Relaxed structures: SnSi3

One point defect at a time was put into SnSi3: Sn vacancy; Si-on-Sn antisite; Sn interstitial. The perfect cell has 36 atoms. Its lattice was held, and the atoms relaxed.

A neutral Sn vacancy in SnSi3 (P3m1), 36-atom cell, spin-polarized, relaxed in PBE (VASP):
{"group": "R3m", "cell": {"a": 12.163, "c": 20.181}, "sites": [["Si", "3a", 0, 0, 0.3172], ["Si", "3a", 0, 0, 0.6518], ["Si", "3a", 0, 0, 0.9812], ["Si", "9b", 0.0773, 0.1545, 0.1415], ["Si", "9b", 0.1074, 0.5537, 0.4703], ["Si", "9b", 0.1079, 0.2158, 0.0241], ["Si", "9b", 0.1091, 0.5545, 0.1397], ["Si", "9b", 0.1098, 0.5549, 0.3527], ["Si", "9b", 0.1104, 0.2208, 0.3547], ["Si", "18c", 0.0002, 0.3357, 0.6524], ["Sn", "3a", 0, 0, 0.5216], ["Sn", "3a", 0, 0, 0.8526], ["Sn", "18c", 0.0039, 0.3205, 0.1873]]}

A neutral Si-on-Sn antisite in SnSi3 (P3m1), 36-atom cell, relaxed in PBE (VASP):
{"group": "R3m", "cell": {"a": 12.163, "c": 20.181}, "sites": [["Si", "3a", 0, 0, 0.1869], ["Si", "3a", 0, 0, 0.3093], ["Si", "3a", 0, 0, 0.6515], ["Si", "3a", 0, 0, 0.9856], ["Si", "9b", 0.1037, 0.2075, 0.1428], ["Si", "9b", 0.11, 0.22, 0.0237], ["Si", "9b", 0.1104, 0.2209, 0.352], ["Si", "9b", 0.1107, 0.2213, 0.4706], ["Si", "9b", 0.1108, 0.2216, 0.8055], ["Si", "9b", 0.1109, 0.2218, 0.6879], ["Si", "18c", 0.0012, 0.3343, 0.6524], ["Sn", "3a", 0, 0, 0.5212], ["Sn", "3a", 0, 0, 0.8555], ["Sn", "18c", 0.0016, 0.3349, 0.8548]]}

A neutral Sn interstitial in SnSi3 (P3m1), 36-atom cell, relaxed in PBE (VASP):
37
Lattice="6.0814 -3.5111 6.7269 0 -7.0222 -6.7269 6.0814 3.5111 -6.7269" pbc="T T T"
Sn 6.069 -3.518 -9.891
Sn 6.174 -3.457 -7.101
Si 2.067 -5.829 -6.38
Si 10.191 -5.817 -6.387
Si 6.139 1.201 -6.387
Si 6.18 -5.981 -6.314
Si 3.992 -2.191 -6.314
Si 8.336 -2.21 -6.313
Si 4.074 -4.67 -5.078
Si 2.104 -5.808 -4.027
Si 6.062 -5.818 -3.979
Si 10.125 -5.797 -4.032
Si 4.074 -2.375 -3.979
Si 8.2 -2.288 -3.977
Si 6.124 1.134 -4.032
Sn 6.183 -3.452 -2.951
Sn 10.196 -3.481 -2.975
Sn 8.164 0.037 -2.975
Sn 4.076 -7.063 -2.933
Sn 8.156 -7.004 -2.935
Sn 2.003 -3.472 -2.933
Sn 4.093 0.032 -2.935
Si 10.187 -3.416 -0.366
Si 8.217 -0.003 -0.366
Si 4.163 -6.978 -0.323
Si 8.17 -6.995 -0.296
Si 6.165 -3.463 -0.321
Si 2.12 -3.439 -0.323
Si 4.109 0.039 -0.296
Si 6.163 -5.812 0.355
Si 4.13 -2.29 0.355
Si 8.193 -2.292 0.376
Si 6.111 -5.811 2.712
Si 4.104 -2.336 2.712
Si 8.159 -2.312 2.747
Sn 6.124 -3.486 3.742
Si 6.117 -3.491 6.364
